Computed properties of LaFeAl2O6 (P4/mmm)

This crystal was built from LaYAl2O6 (P4/mmm; itself made from LaAlO3 by substitution) by replacing Y by Fe.

The geometry is from PBE (VASP, 520 eV cutoff) under symmetry constraints. Values from the machine-learned potential MACE-MPA-0 follow a separate relaxation.

Computing times, on virtual CPUs of a shared server
Method | k-points | One run
PBE (VASP) | 8×8×4 | 3.7 min on 4 CPUs
MACE-MPA-0 | n/a | under 1 s on 1 CPU
One run is the wall time to compute the 10-atom cell from scratch, at fixed geometry with those k-points, plus any analysis of its bands, orbitals and charges, which differs between methods.

A machine-learned potential finds that this structure, once disturbed, distorts and gains at least 188 meV per atom. PBE often misses the gap of magnetic compounds like this one. Bulk LaFeAl2O6 was computed with parallel spins. At its relaxed geometry under PBE, one antiparallel start ends within 15 meV per magnetic atom, so the true order is left open.

The crystal is tetragonal (P4/mmm). Its primitive cell in JSON:
{"lattice_angstrom": [[3.7421, 0.0, 0.0], [0.0, 3.7421, 0.0], [0.0, 0.0, 7.4369]], "species": ["O", "O", "O", "O", "O", "O", "Al", "Al", "Fe", "La"], "fractional": [[0.5, 0.0, 0.7417], [0.0, 0.5, 0.7417], [0.0, 0.0, 0.0], [0.5, 0.0, 0.2583], [0.0, 0.5, 0.2583], [0.0, 0.0, 0.5], [0.0, 0.0, 0.7406], [0.0, 0.0, 0.2594], [0.5, 0.5, 0.5], [0.5, 0.5, 0.0]]}

Formation energy (eV/atom): PBE gives −2.381
Spin moment per atom (μB): PBE gives 0.50
Volume per atom (Å³): PBE gives 10.41, MACE-MPA-0 gives 10.56
Bulk modulus (GPa): MACE-MPA-0 gives 180

It has no band gap in PBE, and the states at the Fermi level are mainly Fe d and O p.

At 0 K, MACE-MPA-0 finds it unstable, with imaginary vibration at the zone centre (down to 237i cm⁻¹).